Ag2CuIn4 (C2/m)

The starting structure is a calculated one from the Alexandria database (agm005996009).

How was it computed?
The geometry is from r2SCAN (VASP, 500 eV cutoff) under symmetry constraints. Values from PBEsol (GPAW) and the machine-learned potential PET-OMat-S follow a separate relaxation.

Computing times, on virtual CPUs of a shared Intel Xeon server
Method | k-points | One run
r2SCAN (VASP) | 9×9×7 | not given
r2SCAN (GPAW) | 9×9×7 | 6.8 min on 8 CPUs
PBEsol (GPAW) | 9×9×7 | 2.2 min on 8 CPUs
r2SCAN-L (VASP) | 9×9×7 | not given
PET-OMat-S | n/a | under 1 s on 1 CPU
One run is the wall time to compute the 7-atom cell from scratch, at fixed geometry with those k-points, plus any analysis of its bands, orbitals and charges, which differs between methods.

The density of states is a broadened average over interpolated bands, and can be 20% or more from the value at the Fermi level itself. The k-mesh alone can make changes of about 3% in the density of states, so its trend here is hardly resolved.

Where are the atoms?
The crystal is monoclinic (C2/m). Its primitive cell in POSCAR format:
Ag2CuIn4
1.0
6.2429 -2.1825 0.0368
6.2429 2.1825 0.0368
-1.9254 0 5.4248
Cu Ag In
1 2 4
Direct
0 0 0
0.2133 0.2133 0.3312
0.7867 0.7867 0.6688
0.1636 0.1636 0.8017
0.8364 0.8364 0.1983
0.4494 0.4494 0.7025
0.5506 0.5506 0.2975

What is known of its stability?
At 0 K, PET-OMat-S finds no imaginary vibration in a supercell of 56 atoms.

What does the calculation predict?
Formation energy (eV/atom): r2SCAN gives −0.028, PBEsol gives −0.029, PET-OMat-S gives −0.013
Volume per atom (Å³): r2SCAN gives 21.16, PBEsol gives 20.47, PET-OMat-S gives 22.12
Bulk modulus (GPa): PET-OMat-S gives 53
Density of states at E_F (states/eV per atom): r2SCAN gives 0.36, PBEsol gives 0.37

It has no band gap in r2SCAN.